Relaxed structures: Hf4Se3S5

The Se and S atoms of Hf4Se3S5 were arranged in different patterns on the sites that they share. All patterns used one cell of 12 atoms with 8 of these sites, and the atoms and the lattice relaxed.

Hf4Se3S5 (Cm), Cm order with 58% unlike pairs, relaxed in PBE+D3(BJ) (GPAW):
{"group": "Cm", "cell": {"a": 12.623, "b": 7.291, "c": 5.902, "beta": 90.62}, "sites": [["Hf", "2a", 0.0001, 0.5, 0.9994], ["Hf", "2a", 0.4988, 0.5, 0.0053], ["Hf", "4b", 0.2506, 0.2516, 0.004], ["S", "2a", 0.3341, 0.5, 0.2485], ["S", "4b", 0.0847, 0.2505, 0.2446], ["S", "4b", 0.4154, 0.2503, 0.7588], ["Se", "2a", 0.1651, 0, 0.7294], ["Se", "2a", 0.1656, 0.5, 0.7252], ["Se", "2a", 0.335, 0, 0.2774]]}

Hf4Se3S5 (P3m1), relaxed in PBE+D3(BJ) (GPAW):
{"group": "P3m1", "cell": {"a": 7.293, "c": 5.886}, "sites": [["Hf", "1a", 0, 0, 0.0032], ["Hf", "3d", 0.0024, 0.5012, 0.006], ["S", "1b", "1/3", "2/3", 0.2529], ["S", "1c", "2/3", "1/3", 0.7662], ["S", "3d", 0.1665, 0.3329, 0.763], ["Se", "3d", 0.3333, 0.1667, 0.2828]]}

Hf4Se3S5 (Cm), Cm order with 50% unlike pairs, relaxed in PBE+D3(BJ) (GPAW):
{"group": "Cm", "cell": {"a": 12.627, "b": 7.294, "c": 5.909, "beta": 90.4}, "sites": [["Hf", "2a", 0.4989, 0, 0.9887], ["Hf", "2a", 0.4998, 0.5, 0.995], ["Hf", "4b", 0.2529, 0.2481, 0.9849], ["S", "2a", 0.1688, 0, 0.2297], ["S", "2a", 0.3338, 0, 0.7402], ["S", "2a", 0.3339, 0.5, 0.7445], ["S", "4b", 0.4184, 0.2492, 0.2331], ["Se", "2a", 0.1689, 0.5, 0.2582], ["Se", "4b", 0.0832, 0.2492, 0.715]]}
